Relaxed structures: SrMo6S8

In SrMo6S8, a fraction x of the Mo atoms was replaced by W. Every composition used one cell of 15 atoms with 6 of these sites, and the atoms and the lattice relaxed.

SrMo6S8 (R-3), relaxed in PBEsol (VASP):
{"group": "R-3", "cell": {"a": 9.084, "c": 11.507}, "sites": [["Mo", "18f", 0.0147, 0.1766, 0.4013], ["S", "6c", 0, 0, 0.2444], ["S", "18f", 0.0084, 0.3735, 0.2485], ["Sr", "3a", 0, 0, 0]]}

SrMo4W2S8 (P-1), relaxed in PBEsol (VASP) (doubtful: the result may have an error that comes from the set-up or the analysis):
{"group": "P-1", "cell": {"a": 6.491, "b": 6.509, "c": 6.527, "alpha": 89.1, "beta": 88.64, "gamma": 88.59}, "sites": [["Mo", "2i", 0.2266, 0.4184, 0.5634], ["Mo", "2i", 0.4378, 0.7734, 0.5824], ["S", "2i", 0.1252, 0.7453, 0.3836], ["S", "2i", 0.2424, 0.2477, 0.2427], ["S", "2i", 0.2595, 0.6169, 0.8763], ["S", "2i", 0.386, 0.1271, 0.7457], ["Sr", "1a", 0, 0, 0], ["W", "2i", 0.4152, 0.5635, 0.2234]]}

SrMo3W3S8 (P1), relaxed in PBEsol (VASP) (doubtful: the result may have an error that comes from the set-up or the analysis):
15
Lattice="4.533 2.6331 3.838 -4.5369 2.6458 3.8339 0.0091 -5.2815 3.8379" pbc="T T T"
S -0.026 0.005 2.805
W -0.866 -1.273 4.628
Mo 1.525 -0.126 4.635
W -0.668 1.407 4.615
S 1.172 -2.596 4.834
S -2.809 0.275 4.802
S 1.626 2.307 4.789
S -1.621 -2.313 6.71
S 2.817 -0.277 6.715
S -1.173 2.587 6.678
W 0.676 -1.403 6.903
Mo -1.516 0.127 6.879
Mo 0.877 1.277 6.88
Sr -0.012 5.266 7.668
S 0.03 -0.002 8.699

SrW6S8 (R-3), relaxed in PBEsol (VASP):
{"group": "R-3", "cell": {"a": 9.11, "c": 11.504}, "sites": [["S", "6c", 0, 0, 0.2428], ["S", "18f", 0.0055, 0.3743, 0.2487], ["Sr", "3a", 0, 0, 0], ["W", "18f", 0.016, 0.1771, 0.4013]]}
